Relaxed structures: CdZnSn4O10

Biaxial strain was applied to CdZnSn4O10 in the (010) plane. Positive strain is tensile. Indices refer to the conventional cell of the ordered crystal (Amm2). The atoms and the rest of the lattice relaxed, so that the only stress is the imposed one.

CdZnSn4O10 (Amm2), relaxed in LDA (CP2K):
{"group": "Amm2", "cell": {"a": 10.457, "b": 3.866, "c": 10.485}, "sites": [["Cd", "2b", 0.5, 0, 0.1846], ["O", "2a", 0, 0, 0.2219], ["O", "2b", 0.5, 0, 0.7976], ["O", "4c", 0.1318, 0, 0.9473], ["O", "4c", 0.1853, 0, 0.694], ["O", "4c", 0.2998, 0, 0.3038], ["O", "4c", 0.3512, 0, 0.0472], ["Sn", "4c", 0.1769, 0, 0.1323], ["Sn", "4c", 0.3095, 0, 0.865], ["Zn", "2a", 0, 0, 0.8169]]}

CdZnSn4O10 (Amm2), -2% biaxial strain in the (010) plane, relaxed in r2SCAN (VASP):
{"group": "Amm2", "cell": {"a": 10.332, "b": 4.018, "c": 10.32}, "sites": [["Cd", "2b", 0.5, 0, 0.1918], ["O", "2a", 0, 0, 0.2249], ["O", "2b", 0.5, 0, 0.7942], ["O", "4c", 0.1303, 0, 0.9473], ["O", "4c", 0.1868, 0, 0.689], ["O", "4c", 0.2976, 0, 0.309], ["O", "4c", 0.3544, 0, 0.0468], ["Sn", "4c", 0.1786, 0, 0.1351], ["Sn", "4c", 0.3083, 0, 0.8611], ["Zn", "2a", 0, 0, 0.8124]]}

CdZnSn4O10 (Amm2), -2% biaxial strain in the (010) plane, relaxed in PBEsol (Quantum ESPRESSO):
{"group": "Amm2", "cell": {"a": 10.299, "b": 4.031, "c": 10.326}, "sites": [["Cd", "2b", 0.5, 0, 0.1926], ["O", "2a", 0, 0, 0.2263], ["O", "2b", 0.5, 0, 0.7922], ["O", "4c", 0.1297, 0, 0.9472], ["O", "4c", 0.1854, 0, 0.69], ["O", "4c", 0.2981, 0, 0.3083], ["O", "4c", 0.3553, 0, 0.0471], ["Sn", "4c", 0.1787, 0, 0.1351], ["Sn", "4c", 0.3083, 0, 0.8612], ["Zn", "2a", 0, 0, 0.8111]]}

CdZnSn4O10 (Amm2), -2% biaxial strain in the (010) plane, relaxed in LDA (CP2K):
{"group": "Amm2", "cell": {"a": 10.248, "b": 3.949, "c": 10.275}, "sites": [["Cd", "2b", 0.5, 0, 0.1891], ["O", "2a", 0, 0, 0.2252], ["O", "2b", 0.5, 0, 0.7943], ["O", "4c", 0.1301, 0, 0.9475], ["O", "4c", 0.1856, 0, 0.6915], ["O", "4c", 0.2978, 0, 0.3067], ["O", "4c", 0.3533, 0, 0.0469], ["Sn", "4c", 0.1774, 0, 0.134], ["Sn", "4c", 0.3087, 0, 0.8629], ["Zn", "2a", 0, 0, 0.8127]]}

CdZnSn4O10 (Amm2), -1% biaxial strain in the (010) plane, relaxed in r2SCAN (VASP):
{"group": "Amm2", "cell": {"a": 10.437, "b": 3.978, "c": 10.425}, "sites": [["Cd", "2b", 0.5, 0, 0.1893], ["O", "2a", 0, 0, 0.2229], ["O", "2b", 0.5, 0, 0.7962], ["O", "4c", 0.1311, 0, 0.9473], ["O", "4c", 0.1869, 0, 0.6904], ["O", "4c", 0.2984, 0, 0.3074], ["O", "4c", 0.3533, 0, 0.0469], ["Sn", "4c", 0.1784, 0, 0.1343], ["Sn", "4c", 0.3086, 0, 0.8621], ["Zn", "2a", 0, 0, 0.8146]]}

CdZnSn4O10 (Amm2), -1% biaxial strain in the (010) plane, relaxed in PBEsol (Quantum ESPRESSO):
{"group": "Amm2", "cell": {"a": 10.404, "b": 3.988, "c": 10.432}, "sites": [["Cd", "2b", 0.5, 0, 0.19], ["O", "2a", 0, 0, 0.2244], ["O", "2b", 0.5, 0, 0.7942], ["O", "4c", 0.1307, 0, 0.9473], ["O", "4c", 0.1855, 0, 0.6915], ["O", "4c", 0.2989, 0, 0.3065], ["O", "4c", 0.3541, 0, 0.0472], ["Sn", "4c", 0.1784, 0, 0.1343], ["Sn", "4c", 0.3086, 0, 0.8622], ["Zn", "2a", 0, 0, 0.8135]]}

CdZnSn4O10 (Amm2), -1% biaxial strain in the (010) plane, relaxed in LDA (CP2K):
{"group": "Amm2", "cell": {"a": 10.353, "b": 3.907, "c": 10.38}, "sites": [["Cd", "2b", 0.5, 0, 0.1867], ["O", "2a", 0, 0, 0.2234], ["O", "2b", 0.5, 0, 0.7961], ["O", "4c", 0.1309, 0, 0.9474], ["O", "4c", 0.1855, 0, 0.6928], ["O", "4c", 0.2988, 0, 0.3052], ["O", "4c", 0.3522, 0, 0.047], ["Sn", "4c", 0.1772, 0, 0.1331], ["Sn", "4c", 0.309, 0, 0.8639], ["Zn", "2a", 0, 0, 0.8149]]}

CdZnSn4O10 (Amm2), +1% biaxial strain in the (010) plane, relaxed in r2SCAN (VASP):
{"group": "Amm2", "cell": {"a": 10.648, "b": 3.9, "c": 10.636}, "sites": [["Cd", "2b", 0.5, 0, 0.1851], ["O", "2a", 0, 0, 0.2195], ["O", "2b", 0.5, 0, 0.7994], ["O", "4c", 0.1329, 0, 0.9471], ["O", "4c", 0.187, 0, 0.6927], ["O", "4c", 0.3001, 0, 0.3047], ["O", "4c", 0.3512, 0, 0.0472], ["Sn", "4c", 0.1779, 0, 0.1326], ["Sn", "4c", 0.3095, 0, 0.8642], ["Zn", "2a", 0, 0, 0.8189]]}

CdZnSn4O10 (Amm2), +1% biaxial strain in the (010) plane, relaxed in PBEsol (Quantum ESPRESSO):
{"group": "Amm2", "cell": {"a": 10.615, "b": 3.907, "c": 10.642}, "sites": [["Cd", "2b", 0.5, 0, 0.1858], ["O", "2a", 0, 0, 0.2208], ["O", "2b", 0.5, 0, 0.7977], ["O", "4c", 0.1325, 0, 0.9471], ["O", "4c", 0.1856, 0, 0.6941], ["O", "4c", 0.3007, 0, 0.3036], ["O", "4c", 0.352, 0, 0.0474], ["Sn", "4c", 0.178, 0, 0.1325], ["Sn", "4c", 0.3094, 0, 0.8644], ["Zn", "2a", 0, 0, 0.8177]]}

CdZnSn4O10 (Amm2), +1% biaxial strain in the (010) plane, relaxed in LDA (CP2K):
{"group": "Amm2", "cell": {"a": 10.562, "b": 3.826, "c": 10.59}, "sites": [["Cd", "2b", 0.5, 0, 0.1829], ["O", "2a", 0, 0, 0.2203], ["O", "2b", 0.5, 0, 0.7992], ["O", "4c", 0.1326, 0, 0.9471], ["O", "4c", 0.1852, 0, 0.6949], ["O", "4c", 0.3009, 0, 0.3027], ["O", "4c", 0.3503, 0, 0.0474], ["Sn", "4c", 0.1766, 0, 0.1313], ["Sn", "4c", 0.31, 0, 0.8661], ["Zn", "2a", 0, 0, 0.8186]]}

CdZnSn4O10 (Amm2), +2% biaxial strain in the (010) plane, relaxed in r2SCAN (VASP):
{"group": "Amm2", "cell": {"a": 10.754, "b": 3.862, "c": 10.741}, "sites": [["Cd", "2b", 0.5, 0, 0.1834], ["O", "2a", 0, 0, 0.2179], ["O", "2b", 0.5, 0, 0.8008], ["O", "4c", 0.1338, 0, 0.9469], ["O", "4c", 0.1871, 0, 0.6935], ["O", "4c", 0.301, 0, 0.3038], ["O", "4c", 0.3503, 0, 0.0474], ["Sn", "4c", 0.1775, 0, 0.1316], ["Sn", "4c", 0.31, 0, 0.8654], ["Zn", "2a", 0, 0, 0.8207]]}

CdZnSn4O10 (Amm2), +2% biaxial strain in the (010) plane, relaxed in PBEsol (Quantum ESPRESSO):
{"group": "Amm2", "cell": {"a": 10.72, "b": 3.869, "c": 10.748}, "sites": [["Cd", "2b", 0.5, 0, 0.1842], ["O", "2a", 0, 0, 0.2192], ["O", "2b", 0.5, 0, 0.7992], ["O", "4c", 0.1333, 0, 0.9469], ["O", "4c", 0.1856, 0, 0.695], ["O", "4c", 0.3016, 0, 0.3024], ["O", "4c", 0.3511, 0, 0.0477], ["Sn", "4c", 0.1777, 0, 0.1315], ["Sn", "4c", 0.3098, 0, 0.8655], ["Zn", "2a", 0, 0, 0.8192]]}

CdZnSn4O10 (Amm2), +2% biaxial strain in the (010) plane, relaxed in LDA (CP2K):
{"group": "Amm2", "cell": {"a": 10.667, "b": 3.787, "c": 10.694}, "sites": [["Cd", "2b", 0.5, 0, 0.1816], ["O", "2a", 0, 0, 0.2188], ["O", "2b", 0.5, 0, 0.8007], ["O", "4c", 0.1334, 0, 0.9468], ["O", "4c", 0.185, 0, 0.6956], ["O", "4c", 0.3017, 0, 0.3018], ["O", "4c", 0.3495, 0, 0.0477], ["Sn", "4c", 0.1763, 0, 0.1302], ["Sn", "4c", 0.3105, 0, 0.8673], ["Zn", "2a", 0, 0, 0.8199]]}

CdZnSn4O10 (Amm2), +2% biaxial strain in the (010) plane, other dimensions held, relaxed in r2SCAN (VASP):
{"group": "Amm2", "cell": {"a": 10.754, "b": 3.938, "c": 10.741}, "sites": [["Cd", "2b", 0.5, 0, 0.1841], ["O", "2a", 0, 0, 0.2181], ["O", "2b", 0.5, 0, 0.7988], ["O", "4c", 0.1339, 0, 0.9475], ["O", "4c", 0.1877, 0, 0.6933], ["O", "4c", 0.3003, 0, 0.3043], ["O", "4c", 0.3504, 0, 0.0467], ["Sn", "4c", 0.1784, 0, 0.133], ["Sn", "4c", 0.3093, 0, 0.8641], ["Zn", "2a", 0, 0, 0.8214]]}

CdZnSn4O10 (Amm2), +2% biaxial strain in the (010) plane, other dimensions held, relaxed in PBEsol (Quantum ESPRESSO):
{"group": "Amm2", "cell": {"a": 10.72, "b": 3.947, "c": 10.748}, "sites": [["Cd", "2b", 0.5, 0, 0.1849], ["O", "2a", 0, 0, 0.2194], ["O", "2b", 0.5, 0, 0.7972], ["O", "4c", 0.1334, 0, 0.9474], ["O", "4c", 0.186, 0, 0.6948], ["O", "4c", 0.301, 0, 0.303], ["O", "4c", 0.3512, 0, 0.0471], ["Sn", "4c", 0.1785, 0, 0.1329], ["Sn", "4c", 0.3091, 0, 0.8642], ["Zn", "2a", 0, 0, 0.8196]]}

CdZnSn4O10 (Amm2), +2% biaxial strain in the (010) plane, other dimensions held, relaxed in LDA (CP2K):
{"group": "Amm2", "cell": {"a": 10.667, "b": 3.866, "c": 10.694}, "sites": [["Cd", "2b", 0.5, 0, 0.1823], ["O", "2a", 0, 0, 0.2193], ["O", "2b", 0.5, 0, 0.7984], ["O", "4c", 0.1334, 0, 0.9474], ["O", "4c", 0.1852, 0, 0.6956], ["O", "4c", 0.301, 0, 0.3022], ["O", "4c", 0.3496, 0, 0.0471], ["Sn", "4c", 0.1771, 0, 0.1317], ["Sn", "4c", 0.3096, 0, 0.866], ["Zn", "2a", 0, 0, 0.8203]]}
